Computed properties of WRu6Al5 (Cmmm)

The starting structure is a calculated one from the Alexandria database (agm006074772).

How was it computed?
Our DFT code relaxed the cell in r2SCAN, with our DFT code's soft PAW datasets, plane waves to 500 eV, Gaussian smearing of 0.1 eV. That geometry also served for the hybrid HSE06 (our DFT code). A copy was also relaxed with PBEsol (our DFT code) and the machine-learned potential MACE-MPA-0.

Computing times, on virtual CPUs of a shared AMD EPYC server
Method | k-points | One run
r2SCAN (our DFT code) | 7×7×5 | 67 s on 1 CPU
r2SCAN (VASP) | 7×7×5 | not given
PBEsol (our DFT code) | 7×7×5 | 48 s on 1 CPU
MGGAC (VASP) | 7×7×5 | not given
r2SCAN+SOC (our DFT code) | 7×7×5 | 80 s on 4 CPUs
HSE06 (our DFT code) | 7×7×5 | 81 s on 8 CPUs
MACE-MPA-0 | n/a | under 1 s on 1 CPU
One run is the wall time to compute the 12-atom cell from scratch, at fixed geometry with those k-points, plus any analysis of its bands, orbitals and charges, which differs between methods.

HSE06 tends to make a metal's bands too wide and its moments too large, so a GGA is often nearer to measurement. The density of states is a broadened average over interpolated bands, and can be 20% or more from the value at the Fermi level itself.

Where are the atoms?
The crystal is orthorhombic (Cmmm). Its primitive cell in extended XYZ format, in Å:
12
Lattice="2.1282 -6.357 0 2.1282 6.357 0 0 0 6.004" pbc="T T T"
Al 0 0 3.002
Al 2.128 -2.13 0
Al 2.128 2.13 0
Al 2.128 -2.099 3.002
Al 2.128 2.099 3.002
Ru 2.128 0 1.507
Ru 2.128 0 4.497
Ru 2.128 -4.236 1.509
Ru 2.128 4.236 4.495
Ru 2.128 4.236 1.509
Ru 2.128 -4.236 4.495
W 0 0 0

What does the calculation predict?
Property | r2SCAN | HSE06 | PBEsol | MACE-MPA-0
Volume per atom (Å³) | 13.54 | n/a | 13.43 | 13.88
Bulk modulus (GPa) | n/a | n/a | 240 | 238
Density of states within 0.4 eV of E_F (states/eV per atom) | 0.49 | 0.33 | 0.53 | n/a
Shear modulus (GPa) | n/a | n/a | 124 | 133
Debye temperature from elasticity (K) | n/a | n/a | 503 | 524
Highest phonon at Γ (cm⁻¹) | n/a | n/a | 352 | 321

It has no band gap in r2SCAN, and the states at the Fermi level are mainly Ru d. It has none in HSE06 either.

What is known of its stability?
At 0 K, PBEsol finds no imaginary vibration at the zone centre.